Computed properties of CoNi2B3 (C2/m)

CoNi2B3 was derived from CoNi2B3 (Amm2; itself made from NiB by substitution) by rearranging the Co and Ni atoms into a pattern of space group C2/m.

Method
PBE: plane-wave DFT, gave the structure
MACE-MPA-0: machine-learned potential, relaxed for itself
r2SCAN: meta-GGA DFT, relaxed for itself

Computing times, on virtual CPUs of a shared Intel Xeon (Granite Rapids) server
Method | k-points | One run
PBE | 4×12×12 | 1.8 min on 2 CPUs
r2SCAN | 4×12×12 | 2.6 min on 2 CPUs
MACE-MPA-0 | n/a | under 1 s on 1 CPU
One run is the wall time to compute the 12-atom cell from scratch, at fixed geometry with those k-points, plus any analysis of its bands, orbitals and charges, which differs between methods.

The density of states is a broadened average over interpolated bands, and can be 20% or more from the value at the Fermi level itself. The properties listed below are for a state with no moment on Co or Ni.

Structure
data_CoNi2B3
_symmetry_space_group_name_H-M 'C2/m'
_symmetry_Int_Tables_number 12
_cell_length_a 7.294
_cell_length_b 2.931
_cell_length_c 8.97
_cell_angle_alpha 90
_cell_angle_beta 90.14
_cell_angle_gamma 90
loop_
_atom_site_label
_atom_site_fract_x
_atom_site_fract_y
_atom_site_fract_z
B1 0.0723 0 0.081
B2 0.0669 0 0.4172
B3 0.0673 0 0.7517
Co1 0.3599 0 0.0846
Ni1 0.647 0 0.2492
Ni2 0.3524 0 0.416

Properties
Formation energy (eV/atom): PBE gives −0.290, MACE-MPA-0 gives −0.282, r2SCAN gives −0.259
Volume per atom (Å³): PBE gives 7.99, MACE-MPA-0 gives 7.90, r2SCAN gives 7.80
Bulk modulus (GPa): MACE-MPA-0 gives 258
Density of states within 0.4 eV of E_F (states/eV per atom): PBE gives 0.39, r2SCAN gives 0.34

It has no band gap in PBE, and the states at the Fermi level are mainly Co d and Ni d.

Stability
At 0 K, MACE-MPA-0 finds no imaginary vibration in a supercell of 48 atoms.